Relaxed structures: MgVO3

In MgVO3, one V atom in 6 was replaced by In, Sb or Ta. All runs used one cell of 30 atoms, in which the atoms and the lattice relaxed.

MgVO3 (Cmcm), spin-polarized, relaxed in r2SCAN+D3(BJ)-ATM:
{"group": "Cmcm", "cell": {"a": 5.24, "b": 10.079, "c": 5.216}, "sites": [["Mg", "4c", 0, 0.0744, 0.75], ["O", "4c", 0, 0.2661, 0.75], ["O", "8e", 0.2377, 0.5, 0], ["V", "4c", 0, 0.4294, 0.75]]}

MgVO3 (started in Cmcm), spin-polarized, relaxed in HISS:
{"group": "C2/c", "cell": {"a": 5.248, "b": 10.028, "c": 5.205, "beta": 90.01}, "sites": [["Mg", "4e", 0, 0.0747, 0.25], ["O", "4e", 0, 0.2683, 0.25], ["O", "8f", 0.2366, 0.5, 0], ["V", "4e", 0, 0.4302, 0.25]]}

In substituting for V in MgVO3 (Cmcm), 1 in 6, spin-polarized, relaxed in r2SCAN:
30
Lattice="-5.2748 0 5.2483 2.6332 -5.1151 5.2441 2.6332 5.1151 5.2441" pbc="T T T"
Mg 0.003 0.83 2.69
O -1.392 0.001 3.964
O 1.328 0.173 4.118
V -2.645 0.73 5.25
O -0.003 -2.746 5.313
Mg -0.003 -0.756 5.313
Mg 2.631 4.341 5.338
V 2.639 0.73 5.375
O 2.644 2.37 5.463
O -3.952 0.184 6.522
O -1.333 0.173 6.507
O 1.249 -5.079 6.63
O 1.386 0.001 6.662
O -2.64 -2.691 7.937
In -2.64 -0.791 7.937
Mg -0.009 0.83 7.935
O 0.107 2.758 7.882
V 0.025 4.395 7.91
O 2.521 -2.357 7.987
V 2.603 -0.72 7.959
O 1.378 0.036 9.239
O -1.232 4.993 9.234
O 3.861 -0.089 9.278
O -1.329 0.184 9.351
O -0.016 -2.745 10.407
Mg -0.003 -0.774 10.531
V 2.63 0.718 10.557
O 1.399 -0.089 11.836
O -1.415 -0.122 11.883
Mg -0.007 0.626 13.181

In substituting for V in MgVO3 (Cmcm), 1 in 6, spin-polarized, relaxed in PBEsol:
30
Lattice="-5.2688 0 5.2417 2.6308 -5.1326 5.2381 2.6308 5.1326 5.2381" pbc="T T T"
Mg 0.01 0.844 2.69
O -1.394 -0.008 3.948
O 1.323 0.173 4.122
V -2.64 0.73 5.235
O -0.002 -2.778 5.306
Mg -0.002 -0.779 5.306
Mg 2.637 4.342 5.334
V 2.635 0.73 5.377
O 2.635 2.373 5.466
O -3.948 0.19 6.508
O -1.328 0.173 6.491
O 1.243 -5.095 6.618
O 1.389 -0.008 6.665
O -2.637 -2.687 7.927
In -2.637 -0.787 7.927
Mg -0.015 0.844 7.923
O 0.102 2.782 7.871
V 0.023 4.42 7.895
O 2.524 -2.35 7.98
V 2.603 -0.712 7.956
O 1.383 0.038 9.233
O -1.228 5.007 9.213
O 3.856 -0.084 9.272
O -1.325 0.19 9.346
O -0.009 -2.76 10.385
Mg -0.011 -0.791 10.517
V 2.628 0.703 10.545
O 1.401 -0.084 11.817
O -1.415 -0.126 11.879
Mg -0.006 0.644 13.165

In substituting for V in MgVO3 (Cmcm), 1 in 6, spin-polarized, relaxed in r2SCAN+D3(BJ)-ATM:
30
Lattice="-5.2597 0 5.2373 2.6263 -5.105 5.2338 2.6263 5.105 5.2338" pbc="T T T"
Mg 0.001 0.829 2.685
O -1.386 0.003 3.96
O 1.325 0.178 4.109
V -2.639 0.728 5.24
O -0.002 -2.732 5.302
Mg -0.002 -0.754 5.302
Mg 2.621 4.332 5.329
V 2.634 0.728 5.364
O 2.641 2.367 5.458
O -3.94 0.187 6.51
O -1.33 0.178 6.495
O 1.248 -5.068 6.618
O 1.381 0.003 6.644
O -2.632 -2.69 7.921
In -2.632 -0.794 7.921
V 2.594 -0.722 7.943
Mg -0.006 0.829 7.919
O 0.114 2.747 7.863
V 0.027 4.383 7.895
O 2.507 -2.358 7.975
O 1.373 0.037 9.22
O -1.228 4.981 9.22
O 3.852 -0.09 9.259
O -1.325 0.187 9.332
O -0.02 -2.738 10.38
Mg 0.001 -0.773 10.509
V 2.624 0.721 10.536
O 1.396 -0.09 11.813
O -1.41 -0.124 11.855
Mg -0.006 0.618 13.154

Sb substituting for V in MgVO3 (Cmcm), 1 in 6, spin-polarized, relaxed in r2SCAN:
30
Lattice="-5.2751 0 5.2984 2.6377 -5.1102 5.2984 2.6377 5.1102 5.2984" pbc="T T T"
Mg -0.047 0.811 2.709
O -1.393 -0.015 3.997
O 1.343 0.125 4.146
V -2.648 0.747 5.286
O 0 -2.726 5.366
Mg 0 -0.757 5.366
V 2.649 0.747 5.447
Mg 2.618 4.348 5.357
O 2.662 2.392 5.504
O -3.943 0.123 6.593
O -1.343 0.125 6.586
O 1.251 -5.085 6.681
O 1.393 -0.015 6.735
O -2.637 -2.626 8.015
Sb -2.637 -0.762 8.015
Mg 0.048 0.811 8.023
O 0.059 2.733 7.959
V 0.019 4.38 7.98
O 2.578 -2.377 8.072
V 2.619 -0.731 8.051
O 1.387 0.026 9.349
O -1.235 5.019 9.31
O 3.873 -0.044 9.365
O -1.332 0.123 9.437
O -0.024 -2.718 10.527
Mg 0.02 -0.762 10.674
V 2.638 0.727 10.665
O -1.402 -0.091 12.019
O 1.402 -0.044 11.964
Mg 0 0.626 13.314

Sb substituting for V in MgVO3 (Cmcm), 1 in 6, spin-polarized, relaxed in PBEsol:
30
Lattice="-5.2516 0 5.3153 2.6254 -5.1318 5.3149 2.6254 5.1318 5.3149" pbc="T T T"
Mg -0.035 0.83 2.712
O -1.393 -0.02 3.992
O 1.333 0.17 4.209
V -2.635 0.739 5.298
O 0 -2.748 5.383
Mg 0 -0.77 5.383
Mg 2.607 4.349 5.367
V 2.634 0.739 5.469
O 2.651 2.386 5.535
O -3.93 0.165 6.56
O -1.333 0.17 6.557
O 1.244 -5.106 6.697
O 1.392 -0.02 6.774
O -2.626 -2.662 8.041
Sb -2.626 -0.789 8.041
O 0.069 2.756 7.973
V 0.026 4.402 7.994
O 2.556 -2.376 8.108
V 2.599 -0.73 8.087
Mg 0.035 0.83 8.054
O -1.214 5.023 9.327
O 3.849 -0.05 9.4
O 1.381 0.026 9.384
O -1.322 0.165 9.521
O -0.026 -2.746 10.546
Mg 0.018 -0.782 10.714
V 2.625 0.724 10.698
O 1.402 -0.05 11.996
O -1.412 -0.109 12.069
Mg -0.001 0.614 13.356

Sb substituting for V in MgVO3 (Cmcm), 1 in 6, spin-polarized, relaxed in r2SCAN+D3(BJ)-ATM:
30
Lattice="-5.2619 0 5.2859 2.6311 -5.0992 5.286 2.6311 5.0992 5.286" pbc="T T T"
Mg -0.046 0.808 2.704
O -1.388 -0.017 3.989
O 1.34 0.128 4.135
V -2.642 0.747 5.272
Mg 2.612 4.34 5.345
O 0 -2.714 5.354
Mg 0 -0.754 5.354
V 2.642 0.747 5.435
O 2.657 2.391 5.496
O -3.934 0.125 6.58
O -1.339 0.128 6.573
O 1.249 -5.072 6.666
O 1.388 -0.017 6.718
O 0.061 2.723 7.937
O -2.631 -2.625 7.997
Sb -2.631 -0.762 7.997
V 2.611 -0.731 8.032
Mg 0.046 0.808 8.004
V 0.02 4.368 7.961
O 2.57 -2.376 8.056
O 1.382 0.027 9.327
O 3.864 -0.044 9.344
O -1.233 5.004 9.289
O -1.328 0.125 9.413
O -0.025 -2.708 10.497
Mg 0.019 -0.759 10.648
V 2.631 0.729 10.64
O 1.398 -0.044 11.936
O -1.398 -0.095 11.99
Mg 0 0.62 13.283

Sb substituting for V in MgVO3 (Cmcm), 1 in 6, spin-polarized, relaxed in HISS:
30
Lattice="-5.2767 0 5.2695 2.6395 -5.073 5.2705 2.6395 5.073 5.2705" pbc="T T T"
Mg -0.049 0.807 2.695
O -3.873 -0.079 3.993
O -1.397 -0.01 3.98
O 1.35 0.103 4.111
O 0.001 -2.728 5.338
Mg 0.001 -0.757 5.338
V -2.649 0.737 5.256
Mg 2.619 4.317 5.329
V 2.65 0.737 5.42
O 2.659 2.359 5.466
O 1.246 -5.049 6.648
O -3.938 0.106 6.573
O -1.348 0.103 6.564
O 1.398 -0.01 6.695
O 0.052 2.732 7.929
V 0.017 4.355 7.942
O -2.638 -2.579 7.972
O 2.589 -2.341 8.017
Sb -2.638 -0.735 7.972
V 2.624 -0.718 8.004
Mg 0.051 0.807 7.98
O 1.395 0.024 9.298
O 3.872 -0.045 9.315
O -1.337 0.106 9.372
O -0.018 -2.714 10.48
Mg 0.021 -0.756 10.616
V 2.64 0.712 10.608
O 1.408 -0.045 11.902
O -1.402 -0.079 11.952
Mg 0.002 0.64 13.243

Ta substituting for V in MgVO3 (Cmcm), 1 in 6, spin-polarized, relaxed in PBEsol (doubtful):
30
Lattice="-5.328 0 5.2259 2.663 -5.0636 5.2249 2.663 5.0636 5.2249" pbc="T T T"
Mg -0.11 0.779 2.681
O -3.943 -0.036 3.992
O -1.44 -0.026 3.992
O 1.319 0.056 4
O -0.001 -2.698 5.292
Mg -0.001 -0.749 5.292
V -2.691 0.688 5.298
V 2.689 0.688 5.286
O 2.688 2.337 5.31
Mg 2.617 4.292 5.275
O -4.032 0.028 6.587
O 1.439 -0.026 6.593
O -1.321 0.056 6.584
O -2.665 -2.406 7.905
O 2.67 -2.36 7.922
V 2.687 -0.71 7.896
Ta -2.665 -0.621 7.905
Mg 0.108 0.779 7.903
O -0.008 2.703 7.887
V -0.025 4.354 7.913
O -1.297 0.028 9.223
O 1.438 -0.009 9.212
O 3.918 0.009 9.212
O -0.027 -2.727 10.499
Mg 0.045 -0.771 10.534
V 2.662 0.711 10.517
O -1.387 -0.036 11.818
O 1.406 0.009 11.822
O 3.886 -0.009 11.822
Mg -0.002 0.73 13.13

Ta substituting for V in MgVO3 (Cmcm), 1 in 6, spin-polarized, relaxed in r2SCAN+D3(BJ)-ATM:
30
Lattice="-5.2656 0 5.2628 2.6325 -5.0771 5.2626 2.6325 5.0771 5.2626" pbc="T T T"
Mg -0.058 0.78 2.696
O -3.893 -0.052 3.99
O -1.375 -0.026 3.988
O 1.365 0.024 4.039
O 0 -2.696 5.33
Mg 0 -0.754 5.33
V -2.644 0.742 5.25
Mg 2.613 4.321 5.326
V 2.643 0.742 5.41
O 2.653 2.414 5.489
O 1.244 -5.053 6.641
O -3.907 0.035 6.63
O -1.366 0.024 6.621
O 1.375 -0.026 6.672
O -0.005 2.704 7.918
V 0 4.352 7.939
O -2.633 -2.489 7.961
O 2.637 -2.373 8.004
Ta -2.633 -0.708 7.961
V 2.632 -0.725 7.983
Mg 0.057 0.78 7.964
O -1.359 0.035 9.292
O 1.388 0.024 9.282
O 3.872 -0.008 9.292
O -0.021 -2.663 10.434
Mg 0.019 -0.756 10.596
V 2.632 0.728 10.593
O -1.374 -0.052 11.933
O 1.393 -0.008 11.893
Mg -0.001 0.683 13.224
